Crystal record: Ta2Sn2S6TeSe (P3m1)

This crystal was modelled from NbSnS3Se (P3m1; itself made from SnS2 by substitution) by replacing 50% of the Se by Te in an ordered pattern, then replacing Nb by Ta.

Method
rVV10: plane-wave DFT (our DFT code), gave the structure

Computing times, on virtual CPUs of a shared Intel Xeon (Granite Rapids) server
Method | k-points | One run
rVV10 (our DFT code) | 10×10×1 | 1.7 min on 1 CPU
TPSS (VASP) | 10×10×1 | not given
One run is the wall time to compute the 12-atom cell from scratch, at fixed geometry with those k-points, plus any analysis of its bands, orbitals and charges, which differs between methods.

The density of states is a broadened average over interpolated bands, and can be 20% or more from the value at the Fermi level itself. The formation energy's elemental references include the S8 molecule. The geometry comes from the rVV10 functional, which tends to make lattice constants too large, by up to about 3%.

Structure
The crystal is trigonal (P3m1). Its primitive cell in fractional coordinates:
a, b, c = 3.635, 3.635, 24.513 Å; α, β, γ = 90°, 90°, 120°
S 0.6667 0.3333 0.123
S 0.6667 0.3333 0.6322
S 0.3333 0.6667 0.9986
S 0.3333 0.6667 0.5075
S 0.3333 0.6667 0.2426
S 0.3333 0.6667 0.7521
Te 0 0 0.3773
Se 0 0 0.8767
Ta 0.6667 0.3333 0.2987
Ta 0.6667 0.3333 0.8098
Sn 0 0 0.061
Sn 0 0 0.5703

Properties
Property | rVV10
Formation energy (eV/atom) | −0.621
Volume per atom (Å³) | 23.38
Density of states within 0.4 eV of E_F (states/eV per atom) | 0.37

It has no band gap in rVV10, and the states at the Fermi level are mainly Ta d.